Relaxed structures: BaAg3Sb2

Films of BaAg3Sb2 with (110) faces were cut to different thicknesses. Each has the bulk's composition, and bare surfaces. Indices refer to the conventional cell of the ordered crystal (C2/m). The in-plane lattice was held at the bulk's, and all atoms relaxed.

The (110) surface of BaAg3Sb2 (C2/m), 4.4 Å film, relaxed in r2SCAN:
12
Lattice="8.3837 0.0011 0 -3.7048 8.3349 0 0 0 17.0461" pbc="T T F"
Sb 0.329 5.465 7.08
Ba 5.174 6.055 7.125
Ag 1.687 7.859 7.088
Ag 2.272 3.599 7.904
Sb 1.302 0.938 7.993
Ag 5.153 2.179 8.215
Ag -0.474 7.466 8.831
Sb 7.082 0.372 9.054
Ag 2.407 6.046 9.142
Ba -0.495 3.591 9.921
Ag 2.992 1.786 9.958
Sb 4.35 4.18 9.966

The (110) surface of BaAg3Sb2 (C2/m), 4.4 Å film, relaxed in PBEsol:
12
Lattice="8.3057 -0.0002 0 -3.6716 8.1832 0 0 0 17.0461" pbc="T T F"
Ag 1.651 7.729 7.022
Sb 0.34 5.339 7.085
Ba 5.122 5.928 7.159
Ag 2.289 3.514 7.916
Sb 1.333 0.91 8.052
Ag 5.039 2.151 8.187
Ag -0.405 7.318 8.859
Sb 6.973 0.375 8.994
Ag 2.345 5.954 9.13
Ba -0.488 3.54 9.888
Ag 2.984 1.739 10.024
Sb 4.294 4.13 9.961

The (110) surface of BaAg3Sb2 (C2/m), 8.8 Å film, relaxed in r2SCAN:
24
Lattice="8.3837 0.0011 0 -3.7048 8.3349 0 0 0 21.4487" pbc="T T F"
Ba 5.223 6.201 6.914
Ag 1.488 7.731 6.946
Sb 0.23 5.402 7.112
Sb 1.607 0.986 8.004
Ag 2.24 3.701 7.999
Ag 4.705 1.925 8.39
Sb 7.09 0.429 8.535
Ag -0.321 7.486 9.156
Ag 2.227 6.196 9.455
Sb 4.402 4.366 9.694
Ba -0.528 3.551 10.047
Ag 2.752 1.891 10.483
Ag 5.632 0.729 10.966
Ba -3.177 7.402 11.402
Sb 0.277 6.588 11.755
Ag 2.452 4.758 11.993
Ag 5.001 3.469 12.293
Sb 1.294 2.19 12.913
Ag 3.679 0.695 13.059
Sb 6.777 1.633 13.445
Ag 2.439 7.253 13.45
Sb 4.449 5.552 14.336
Ag 3.191 3.223 14.503
Ba -0.544 4.753 14.535

The (110) surface of BaAg3Sb2 (C2/m), 8.8 Å film, relaxed in PBEsol:
24
Lattice="8.3057 -0.0002 0 -3.6716 8.1832 0 0 0 21.4487" pbc="T T F"
Ba 5.16 6.094 6.978
Ag 1.424 7.617 6.966
Sb 0.203 5.297 7.213
Sb 1.645 0.983 8.036
Ag 2.226 3.657 8.059
Ag 4.61 1.898 8.378
Sb 7.003 0.453 8.522
Ag -0.305 7.365 9.203
Ag 2.232 6.133 9.487
Sb 4.365 4.303 9.71
Ba -0.521 3.47 10.09
Ag 2.752 1.86 10.529
Ag 5.553 0.71 10.92
Ba -3.151 7.284 11.359
Sb 0.269 6.45 11.738
Ag 2.402 4.62 11.961
Ag 4.94 3.389 12.246
Sb 1.303 2.118 12.927
Ag 3.696 0.672 13.071
Sb 6.661 1.587 13.413
Ag 2.408 7.096 13.39
Sb 4.431 5.457 14.236
Ag 3.21 3.137 14.482
Ba -0.526 4.659 14.471
